Computed properties of Cd2AlNbS6 (R3)

The starting structure is that of CaSnO3 (R-3), with Sn replaced by equal parts of Al and Nb and O replaced by S and Ca replaced by Cd in one ordered arrangement.

GPAW relaxed the cell in PBE, with GPAW's PBE PAW data sets, plane waves to 550 eV, Gaussian smearing of 0.02 eV. That geometry also served for the hybrid HSE06@PBE (GPAW). A copy was also relaxed with the machine-learned potential MACE-MPA-0.

Computing times, on virtual CPUs of a shared server
Method | k-points | One run
PBE (GPAW) | 5×5×5 | 3 min on 2 CPUs
HSE06@PBE (GPAW) | 3×3×3 | 3.7 min on 2 CPUs
MACE-MPA-0 | n/a | under 1 s on 1 CPU
One run is the wall time to compute the 10-atom cell from scratch, at fixed geometry with those k-points, plus any analysis of its bands, orbitals and charges, which differs between methods.

The formation energy's elemental references include the S8 molecule.

data_Cd2AlNbS6
_symmetry_space_group_name_H-M 'R3'
_symmetry_Int_Tables_number 146
_cell_length_a 6.388
_cell_length_b 6.388
_cell_length_c 18.365
_cell_angle_alpha 90
_cell_angle_beta 90
_cell_angle_gamma 120
loop_
_atom_site_label
_atom_site_fract_x
_atom_site_fract_y
_atom_site_fract_z
Al1 0 0 0.1507
S1 0.3466 0.2856 0.0827
S2 0.3155 0.0204 0.2339
Nb1 0 0 0.8474
Cd1 0 0 0.4126
Cd2 0 0 0.6397

Property | Method and value
Band gap (eV) | PBE gives 1.04, HSE06@PBE gives 2.12
Formation energy (eV/atom) | PBE gives −0.753, MACE-MPA-0 gives −0.712
Volume per atom (Å³) | PBE gives 21.63, MACE-MPA-0 gives 21.23
Harmonic-mean electron mass (m_e) | PBE gives 0.330

In PBE the gap is direct; the valence edge is mainly S p; the conduction edge is mainly Nb d.

At 0 K, PBE in the program VASP finds no imaginary vibration at the zone centre, though MACE-MPA-0 finds almost no stiffness against one strain.